Relaxed structures: Mo3SnTe8

Sheets with different numbers of (001) layers were taken from layered Mo3SnTe8, stacked as in the bulk. Indices refer to the conventional cell of the ordered crystal (Pm). Each sheet stands free in vacuum, and its atoms and in-plane lattice relaxed.

Mo3SnTe8 (Pm), relaxed in PBE+D3(BJ) (VASP):
{"group": "Pm", "cell": {"a": 6.316, "b": 3.515, "c": 13.695, "beta": 90.86}, "sites": [["Mo", "1a", 0.623, 0, 0.5064], ["Mo", "1b", 0.2629, 0.5, 0.4912], ["Mo", "1b", 0.889, 0.5, 0.0087], ["Sn", "1a", 0.2491, 0, 0.9915], ["Te", "1a", 0.0186, 0, 0.6008], ["Te", "1a", 0.3599, 0, 0.3487], ["Te", "1a", 0.6602, 0, 0.8918], ["Te", "1a", 0.9346, 0, 0.1661], ["Te", "1b", 0.0796, 0.5, 0.8224], ["Te", "1b", 0.5271, 0.5, 0.6496], ["Te", "1b", 0.5292, 0.5, 0.1268], ["Te", "1b", 0.8669, 0.5, 0.396]]}

A sheet of Mo3SnTe8 (Pm), 1 layer, unstable to distortion according to a learned potential, relaxed in PBE+D3(BJ) (VASP):
12
Lattice="6.2586 0 0 0 3.5025 0 0 0 24.195" pbc="T T F"
Te 5.773 0 6.446
Te 3.23 1.751 6.938
Mo 5.544 1.751 8.597
Sn 1.544 0 8.87
Te 4.123 0 10.225
Te 0.505 1.751 11.178
Te 3.411 1.751 13.606
Te 0.242 0 14.265
Mo 4.042 0 15.569
Mo 1.794 1.751 15.794
Te 5.59 1.751 17.153
Te 2.431 0 17.75

A sheet of Mo3SnTe8 (Pm), 2 layers, relaxed in PBE+D3(BJ) (VASP):
24
Lattice="6.2714 0 0 0 3.5057 0 0 0 37.8952" pbc="T T F"
Te 5.687 0 6.364
Te 3.14 1.753 6.854
Mo 5.452 1.753 8.515
Sn 1.449 0 8.773
Te 4.028 0 10.134
Te 0.417 1.753 11.084
Te 3.353 1.753 13.514
Te 0.185 0 14.17
Mo 3.993 0 15.475
Mo 1.736 1.753 15.697
Te 5.543 1.753 17.016
Te 2.38 0 17.651
Te 6.053 0 20.237
Te 3.528 1.753 20.766
Mo 5.833 1.753 22.399
Sn 1.819 0 22.654
Te 4.411 0 24.018
Te 0.789 1.753 24.974
Te 3.745 1.753 27.398
Te 0.575 0 28.062
Mo 4.382 0 29.36
Mo 2.129 1.753 29.586
Te 5.933 1.753 30.943
Te 2.77 0 31.541
